ZrNbGa (P4/nmm)

The starting structure is a calculated one from the Open Quantum Materials Database.

We optimised the atoms and lattice with plane-wave r2SCAN in VASP, keeping the symmetry. For comparison we relaxed it with PBEsol (VASP), the machine-learned potential PET-MAD-S 1.6 and SG4 (VASP).

Computing times, on virtual CPUs of a shared Intel Xeon server
Method | k-points | One run
r2SCAN (VASP) | 10×10×5 | not given
PBEsol (VASP) | 10×10×5 | not given
SG4 (VASP) | 10×10×5 | not given
SCAN (VASP) | 10×10×5 | not given
PET-MAD-S 1.6 | n/a | under 1 s on 1 CPU
PBEsol+DMFT (w2dynamics) | 10×10×6 | 7.5 min on 8 CPUs
One run is the wall time to compute the 6-atom cell from scratch, at fixed geometry with those k-points, plus any analysis of its bands, orbitals and charges, which differs between methods. DMFT's k-points and times are for primitive cells, which can have fewer atoms, and one run covers its bands and all the iterations of its loop.

Optical values are for the mean permittivity over polarisations, from direct transitions, broadened by 0.1 eV or more, and lack excitons, local fields and phonons. They have a k-mesh of their own (18×18×10), which can leave them a few per cent off. Free electrons have Gaussian fillings of 0.2 eV here, and an assumed damping of 0.1 eV. In tests on known metals, the reflectance of orange or red light was typically 5 points off, but up to 30 in coloured ones such as copper and gold. In tests on known crystals, the index and extinction at 193 nm were typically 0.1 off, and at times 0.6. SG4 is a GGA for solids, built on the semiclassical atom's expansion to fourth order. The density of states is a broadened average over interpolated bands, and can be 20% or more from the value at the Fermi level itself.

Property | r2SCAN | PBEsol | PET-MAD-S 1.6 | SG4
Formation energy (eV/atom) | −0.508 | −0.467 | −0.494 | −0.484
Volume per atom (Å³) | 18.90 | 18.40 | 19.19 | 18.45
Reflectance at 589 nm (%) | 47.7 | 49.5 | n/a | 49.2
Refractive index at 589 nm | 3.07 | 3.35 | n/a | 3.33
Extinction coefficient at 193 nm | 1.85 | 1.93 | n/a | 1.92
Density of states within 0.4 eV of E_F (states/eV per atom) | 0.77 | 0.81 | n/a | 0.80

It has no band gap in r2SCAN, and the states at the Fermi level are mainly Zr d and Nb d. Dynamical mean-field theory (PBEsol+DMFT in w2dynamics; U = 3 eV and J = 0.48 eV on Nb d) describes the paramagnet at 600 K. Such results depend on U and J. The paramagnet is a Fermi liquid. It has a mass enhancement of 1.1 and no large unscreened d moment.

At 0 K, PET-MAD-S 1.6 finds it unstable against strain.

The crystal is tetragonal (P4/nmm). Its primitive cell in POSCAR format:
ZrNbGa
1.0
3.8589 0 0
0 3.8589 0
0 0 7.6171
Ga Zr Nb
2 2 2
Direct
0.5 0 0.7332
0 0.5 0.2668
0.5 0 0.3583
0 0.5 0.6417
0 0 0
0.5 0.5 0